Relaxed structures: EuFeO3

Films of EuFeO3 with (100) faces were cut to different thicknesses. Each has the bulk's composition, and bare surfaces. The in-plane lattice was held at the bulk's, and all atoms relaxed.

EuFeO3 (Pnma), spin-polarized, not the ground state, relaxed in PBEsol:
{"group": "Pnma", "cell": {"a": 5.328, "b": 7.548, "c": 5.335}, "sites": [["Eu", "4c", 0.0275, 0.25, 0.4954], ["Fe", "4a", 0, 0, 0], ["O", "4c", 0.0059, 0.75, 0.0572], ["O", "8d", 0.2214, 0.5301, 0.7215]]}

The (100) surface of EuFeO3 (Pnma), 5.3 Å film, spin-polarized, not the ground state, relaxed in PBEsol:
20
Lattice="7.5478 0 0 0 5.3352 0 0 0 18.023" pbc="T T F"
O 0.101 1.587 6.732
O 3.673 1.587 6.732
Fe 0.025 0.104 7.672
Fe 3.748 0.104 7.672
O 5.661 0.124 7.683
Eu 5.661 2.511 7.653
O 1.887 5.096 7.723
Eu 1.887 2.582 7.861
O 3.911 3.822 8.606
O 7.411 3.822 8.606
O 0.137 1.155 9.417
O 3.637 1.155 9.417
Eu 5.661 5.249 10.162
O 5.661 2.429 10.3
O 1.887 2.792 10.34
Fe 3.799 2.772 10.351
Fe 7.522 2.772 10.351
Eu 1.887 5.178 10.37
O 3.875 4.255 11.291
O 7.447 4.255 11.291

The (100) surface of EuFeO3 (Pnma), 8.0 Å film, spin-polarized, not the ground state, relaxed in PBEsol:
30
Lattice="7.5478 0 0 0 5.3352 0 0 0 20.6906" pbc="T T F"
O 0.112 1.621 6.7
O 3.662 1.621 6.7
O 1.887 5.02 7.473
Fe 0.06 0.115 7.619
Fe 3.714 0.115 7.619
Eu 5.661 2.558 7.569
O 5.661 0.184 7.653
Eu 1.887 2.646 7.85
O 3.924 3.859 8.617
O 7.398 3.859 8.617
O 0.273 1.157 9.316
O 3.501 1.157 9.316
Eu 5.661 5.277 10.058
O 5.661 2.363 10.223
Fe 0 2.668 10.345
Fe 3.774 2.668 10.345
O 1.887 2.972 10.467
Eu 1.887 0.058 10.633
O 4.046 4.179 11.375
O 7.275 4.179 11.375
O 0.15 1.476 12.074
O 3.624 1.476 12.074
Eu 5.661 2.689 12.841
O 1.887 5.151 13.038
Eu 1.887 2.777 13.121
Fe 3.834 5.221 13.072
Fe 7.488 5.221 13.072
O 5.661 0.315 13.218
O 3.886 3.715 13.99
O 7.436 3.715 13.99

The (100) surface of EuFeO3 (Pnma), 10.7 Å film, spin-polarized, not the ground state, relaxed in PBEsol:
40
Lattice="7.5478 0 0 0 5.3352 0 0 0 23.3582" pbc="T T F"
O 0.104 1.57 6.696
O 3.67 1.57 6.696
O 1.887 5 7.541
Fe 0.053 0.091 7.648
Fe 3.721 0.091 7.648
Eu 5.661 2.513 7.61
O 5.661 0.14 7.68
Eu 1.887 2.611 7.839
O 3.939 3.818 8.664
O 7.383 3.818 8.664
O 0.237 1.146 9.298
O 3.537 1.146 9.298
Eu 5.661 5.285 10.106
O 5.661 2.391 10.275
Fe 0.023 2.698 10.337
Fe 3.751 2.698 10.337
O 1.887 2.988 10.323
Eu 1.887 0.035 10.584
O 3.999 4.204 11.431
O 7.323 4.204 11.431
O 0.225 1.536 11.927
O 3.549 1.536 11.927
Eu 5.661 2.702 12.775
Fe 3.797 0.03 13.021
Fe 7.525 0.03 13.021
O 5.661 0.321 13.035
O 1.887 5.058 13.083
Eu 1.887 2.618 13.253
O 4.011 3.814 14.06
O 7.311 3.814 14.06
O 0.165 1.151 14.694
O 3.609 1.151 14.694
Eu 5.661 5.279 15.519
O 1.887 2.808 15.679
Fe 3.827 2.758 15.71
Fe 7.495 2.758 15.71
Eu 1.887 5.181 15.748
O 5.661 2.333 15.818
O 3.878 4.237 16.662
O 7.444 4.237 16.662
